Relaxed structures: SrZn2

In SrZn2, one Zn atom in 24 was replaced by Ga, Ag or In. All runs used one cell of 36 atoms, in which the atoms and the lattice relaxed.

SrZn2 (P6/mmm), relaxed in r2SCAN:
{"group": "P6/mmm", "cell": {"a": 4.491, "c": 4.304}, "sites": [["Sr", "1a", 0, 0, 0], ["Zn", "2d", "1/3", "2/3", 0.5]]}

SrZn2 (P6/mmm), relaxed in r2SCAN+rVV10:
{"group": "P6/mmm", "cell": {"a": 4.481, "c": 4.24}, "sites": [["Sr", "1a", 0, 0, 0], ["Zn", "2d", "1/3", "2/3", 0.5]]}

SrZn2 (P6/mmm), relaxed in HSE12:
{"group": "P6/mmm", "cell": {"a": 4.608, "c": 4.268}, "sites": [["Sr", "1a", 0, 0, 0], ["Zn", "2d", "1/3", "2/3", 0.5]]}

SrZn2 (P6/mmm), relaxed in HSE06:
{"group": "P6/mmm", "cell": {"a": 4.594, "c": 4.288}, "sites": [["Sr", "1a", 0, 0, 0], ["Zn", "2d", "1/3", "2/3", 0.5]]}

Ga substituting for Zn in SrZn2 (P6/mmm), 1 in 24, relaxed in r2SCAN:
{"group": "R32", "cell": {"a": 15.541, "c": 12.947}, "sites": [["Ga", "3b", 0, 0, 0.5], ["Sr", "9d", 0, 0.3346, 0], ["Sr", "9d", 0, 0.8323, 0], ["Sr", "18f", 0.0001, 0.8341, 0.3325], ["Zn", "6c", 0, 0, 0.1642], ["Zn", "9e", 0, 0.1653, 0.5], ["Zn", "9e", 0, 0.4998, 0.5], ["Zn", "9e", 0, 0.6675, 0.5], ["Zn", "18f", 0.0001, 0.1666, 0.1644], ["Zn", "18f", 0.0005, 0.4998, 0.1671]]}

Ga substituting for Zn in SrZn2 (P6/mmm), 1 in 24, relaxed in PBEsol:
{"group": "R32", "cell": {"a": 15.427, "c": 12.662}, "sites": [["Ga", "3b", 0, 0, 0.5], ["Sr", "9d", 0, 0.3344, 0], ["Sr", "9d", 0, 0.8328, 0], ["Sr", "18f", 0.0002, 0.8337, 0.3328], ["Zn", "6c", 0, 0, 0.1661], ["Zn", "9e", 0, 0.1657, 0.5], ["Zn", "9e", 0, 0.4998, 0.5], ["Zn", "9e", 0, 0.6672, 0.5], ["Zn", "18f", 0.0001, 0.1666, 0.1652], ["Zn", "18f", 0.0004, 0.4998, 0.1672]]}

Ga substituting for Zn in SrZn2 (P6/mmm), 1 in 24, relaxed in r2SCAN+rVV10:
{"group": "R32", "cell": {"a": 15.493, "c": 12.787}, "sites": [["Ga", "3b", 0, 0, 0.5], ["Sr", "9d", 0, 0.3346, 0], ["Sr", "9d", 0, 0.8323, 0], ["Sr", "18f", 0.0002, 0.834, 0.3326], ["Zn", "6c", 0, 0, 0.1645], ["Zn", "9e", 0, 0.1652, 0.5], ["Zn", "9e", 0, 0.4998, 0.5], ["Zn", "9e", 0, 0.6675, 0.5], ["Zn", "18f", 0.0001, 0.1666, 0.1642], ["Zn", "18f", 0.0005, 0.4998, 0.1673]]}

Ga substituting for Zn in SrZn2 (P6/mmm), 1 in 24, relaxed in HSE06:
{"group": "R32", "cell": {"a": 15.884, "c": 12.91}, "sites": [["Ga", "3b", 0, 0, 0.5], ["Sr", "9d", 0, 0.335, 0], ["Sr", "9d", 0, 0.832, 0], ["Sr", "18f", 0.0003, 0.8347, 0.3328], ["Zn", "6c", 0, 0, 0.1638], ["Zn", "9e", 0, 0.1644, 0.5], ["Zn", "9e", 0, 0.4997, 0.5], ["Zn", "9e", 0, 0.6676, 0.5], ["Zn", "18f", 0.0001, 0.1667, 0.1636], ["Zn", "18f", 0.0005, 0.4997, 0.1675]]}

Ag substituting for Zn in SrZn2 (P6/mmm), 1 in 24, relaxed in r2SCAN:
{"group": "R32", "cell": {"a": 15.606, "c": 12.856}, "sites": [["Ag", "3a", 0, 0, 0], ["Sr", "9e", 0, 0.3322, 0.5], ["Sr", "9e", 0, 0.8335, 0.5], ["Sr", "18f", 0.0003, 0.834, 0.1663], ["Zn", "6c", 0, 0, 0.3351], ["Zn", "9d", 0, 0.1713, 0], ["Zn", "9d", 0, 0.5001, 0], ["Zn", "9d", 0, 0.6663, 0], ["Zn", "18f", 0.0002, 0.1666, 0.3328], ["Zn", "18f", 0.0013, 0.5013, 0.3342]]}

Ag substituting for Zn in SrZn2 (P6/mmm), 1 in 24, relaxed in PBEsol:
{"group": "R32", "cell": {"a": 15.521, "c": 12.499}, "sites": [["Ag", "3a", 0, 0, 0], ["Sr", "9e", 0, 0.3324, 0.5], ["Sr", "9e", 0, 0.8331, 0.5], ["Sr", "18f", 0.0003, 0.8343, 0.1663], ["Zn", "6c", 0, 0, 0.3361], ["Zn", "9d", 0, 0.1707, 0], ["Zn", "9d", 0, 0.5001, 0], ["Zn", "9d", 0, 0.6665, 0], ["Zn", "18f", 0.0002, 0.1666, 0.3335], ["Zn", "18f", 0.0013, 0.5012, 0.3341]]}

Ag substituting for Zn in SrZn2 (P6/mmm), 1 in 24, relaxed in r2SCAN+rVV10:
{"group": "R32", "cell": {"a": 15.592, "c": 12.617}, "sites": [["Ag", "3b", 0, 0, 0.5], ["Sr", "9d", 0, 0.3323, 0], ["Sr", "9d", 0, 0.8333, 0], ["Sr", "18f", 0.0003, 0.8342, 0.6664], ["Zn", "6c", 0, 0, 0.1644], ["Zn", "9e", 0, 0.1712, 0.5], ["Zn", "9e", 0, 0.5001, 0.5], ["Zn", "9e", 0, 0.6664, 0.5], ["Zn", "18f", 0.0001, 0.1666, 0.8332], ["Zn", "18f", 0.0012, 0.5012, 0.8341]]}

Ag substituting for Zn in SrZn2 (P6/mmm), 1 in 24, relaxed in HSE06:
{"group": "R32", "cell": {"a": 16.019, "c": 12.679}, "sites": [["Ag", "3a", 0, 0, 0], ["Sr", "9e", 0, 0.3326, 0.5], ["Sr", "9e", 0, 0.8332, 0.5], ["Sr", "18f", 0.0003, 0.8343, 0.1666], ["Zn", "6c", 0, 0, 0.3363], ["Zn", "9d", 0, 0.1704, 0], ["Zn", "9d", 0, 0.5001, 0], ["Zn", "9d", 0, 0.6665, 0], ["Zn", "18f", 0, 0.1666, 0.3338], ["Zn", "18f", 0.001, 0.5011, 0.3341]]}

In substituting for Zn in SrZn2 (P6/mmm), 1 in 24, relaxed in r2SCAN:
{"group": "R32", "cell": {"a": 15.622, "c": 12.96}, "sites": [["In", "3b", 0, 0, 0.5], ["Sr", "9d", 0, 0.3329, 0], ["Sr", "9d", 0, 0.8336, 0], ["Sr", "18f", 0.0002, 0.8311, 0.6684], ["Zn", "6c", 0, 0, 0.1686], ["Zn", "9e", 0, 0.1729, 0.5], ["Zn", "9e", 0, 0.4997, 0.5], ["Zn", "9e", 0, 0.667, 0.5], ["Zn", "18f", 0.0003, 0.1663, 0.8338], ["Zn", "18f", 0.0013, 0.5006, 0.8331]]}

In substituting for Zn in SrZn2 (P6/mmm), 1 in 24, relaxed in PBEsol:
{"group": "R32", "cell": {"a": 15.516, "c": 12.651}, "sites": [["In", "3b", 0, 0, 0.5], ["Sr", "9d", 0, 0.3324, 0], ["Sr", "9d", 0, 0.8343, 0], ["Sr", "18f", 0.0002, 0.8306, 0.668], ["Zn", "6c", 0, 0, 0.1712], ["Zn", "9e", 0, 0.1731, 0.5], ["Zn", "9e", 0, 0.4997, 0.5], ["Zn", "9e", 0, 0.6666, 0.5], ["Zn", "18f", 0.0004, 0.1663, 0.8325], ["Zn", "18f", 0.0015, 0.5008, 0.8333]]}

In substituting for Zn in SrZn2 (P6/mmm), 1 in 24, relaxed in r2SCAN+rVV10:
{"group": "R32", "cell": {"a": 15.577, "c": 12.789}, "sites": [["In", "3a", 0, 0, 0], ["Sr", "9e", 0, 0.3328, 0.5], ["Sr", "9e", 0, 0.8338, 0.5], ["Sr", "18f", 0.0002, 0.8309, 0.1682], ["Zn", "6c", 0, 0, 0.3306], ["Zn", "9d", 0, 0.1728, 0], ["Zn", "9d", 0, 0.4997, 0], ["Zn", "9d", 0, 0.6669, 0], ["Zn", "18f", 0.0003, 0.1663, 0.3335], ["Zn", "18f", 0.0013, 0.5006, 0.3331]]}

In substituting for Zn in SrZn2 (P6/mmm), 1 in 24, relaxed in HSE12:
{"group": "R32", "cell": {"a": 16.006, "c": 12.869}, "sites": [["In", "3a", 0, 0, 0], ["Sr", "9e", 0, 0.3334, 0.5], ["Sr", "9e", 0, 0.8333, 0.5], ["Sr", "18f", 0, 0.8315, 0.1678], ["Zn", "6c", 0, 0, 0.3318], ["Zn", "9d", 0, 0.1711, 0], ["Zn", "9d", 0, 0.4996, 0], ["Zn", "9d", 0, 0.667, 0], ["Zn", "18f", 0.0002, 0.1663, 0.3347], ["Zn", "18f", 0.0011, 0.5003, 0.3328]]}

In substituting for Zn in SrZn2 (P6/mmm), 1 in 24, relaxed in HSE06:
{"group": "R32", "cell": {"a": 15.968, "c": 12.913}, "sites": [["In", "3b", 0, 0, 0.5], ["Sr", "9d", 0, 0.3332, 0], ["Sr", "9d", 0, 0.8334, 0], ["Sr", "18f", 0.0001, 0.8314, 0.6678], ["Zn", "6c", 0, 0, 0.1687], ["Zn", "9e", 0, 0.1715, 0.5], ["Zn", "9e", 0, 0.4996, 0.5], ["Zn", "9e", 0, 0.667, 0.5], ["Zn", "18f", 0.0003, 0.1663, 0.8342], ["Zn", "18f", 0.0011, 0.5004, 0.8329]]}
